Relaxed structures: In3P2Sb

One point defect at a time was put into In3P2Sb: Sb-on-P antisite (site 2 of 2); Sb vacancy. The perfect cell has 24 atoms. Its lattice was held, and the atoms relaxed.

A neutral Sb-on-P antisite (site 2 of 2) in In3P2Sb (P3m1), 24-atom cell, relaxed in PBEsol (VASP):
{"group": "P3m1", "cell": {"a": 8.604, "c": 10.596}, "sites": [["In", "1a", 0, 0, 0.6494], ["In", "1b", "1/3", "2/3", 0.9804], ["In", "1c", "2/3", "1/3", 0.3656], ["In", "3d", 0.0013, 0.5006, 0.6663], ["In", "3d", 0.1679, 0.3357, 0.3504], ["In", "3d", 0.3539, 0.1769, 0.9871], ["P", "1c", "2/3", "1/3", 0.6019], ["P", "3d", 0.0013, 0.5006, 0.9072], ["P", "3d", 0.1684, 0.3368, 0.5889], ["Sb", "1a", 0, 0, 0.9097], ["Sb", "1b", "1/3", "2/3", 0.2418], ["Sb", "3d", 0.3393, 0.1696, 0.2506]]}

A neutral Sb vacancy in In3P2Sb (P3m1), 24-atom cell, spin-polarized, relaxed in PBEsol (VASP):
{"group": "P3m1", "cell": {"a": 8.604, "c": 10.596}, "sites": [["In", "1a", 0, 0, 0.9427], ["In", "1b", "1/3", "2/3", 0.3413], ["In", "1c", "2/3", "1/3", 0.6554], ["In", "3d", 0.1679, 0.3357, 0.6686], ["In", "3d", 0.2684, 0.1342, 0.3491], ["In", "3d", 0.5044, 0.0087, 0.9925], ["P", "1b", "1/3", "2/3", 0.589], ["P", "1c", "2/3", "1/3", 0.9017], ["P", "3d", 0.1699, 0.3397, 0.9139], ["P", "3d", 0.3278, 0.1639, 0.5916], ["Sb", "3d", 0.509, 0.0179, 0.2588]]}
